Computed properties of PdNiB2 (Pmn21)

This crystal was built from FeNiB2 (Pmn21; itself made from CoB by substitution) by replacing Fe by Pd.

We optimised the atoms and lattice with plane-wave PBEsol in VASP, keeping the symmetry. For comparison we relaxed it with the machine-learned potential PET-OMat-S.

Computing times, on virtual CPUs of a shared server
Method | k-points | One run
PBEsol (VASP) | 12×7×10 | 3.1 min on 1 CPU
revTPSS (VASP) | 12×7×10 | 8 min on 2 CPUs
PET-OMat-S | n/a | under 1 s on 1 CPU
One run is the wall time to compute the 8-atom cell from scratch, at fixed geometry with those k-points, plus any analysis of its bands, orbitals and charges, which differs between methods.

The density of states is a broadened average over interpolated bands, and can be 20% or more from the value at the Fermi level itself. The properties listed below are for a state with no moment on Ni.

The crystal is orthorhombic (Pmn21). Its primitive cell in extended XYZ format, in Å:
8
Lattice="3.0256 0 0 0 5.8573 0 0 0 4.0877" pbc="T T T"
B 0 1.147 3.671
B 1.513 1.502 0.468
B 1.513 4.71 1.628
B 0 4.355 2.512
Pd 1.513 2.405 2.493
Pd 0 3.452 0.449
Ni 0 0.361 1.543
Ni 1.513 5.496 3.587

Property | PBEsol | PET-OMat-S
Formation energy (eV/atom) | −0.158 | −0.080
Volume per atom (Å³) | 9.06 | 9.37
Bulk modulus (GPa) | n/a | 201
Density of states at E_F (states/eV per atom) | 0.38 | n/a

It has no band gap in PBEsol, and the states at the Fermi level are mainly Ni d and Pd d.

At 0 K, PET-OMat-S finds no imaginary vibration in a supercell of 32 atoms.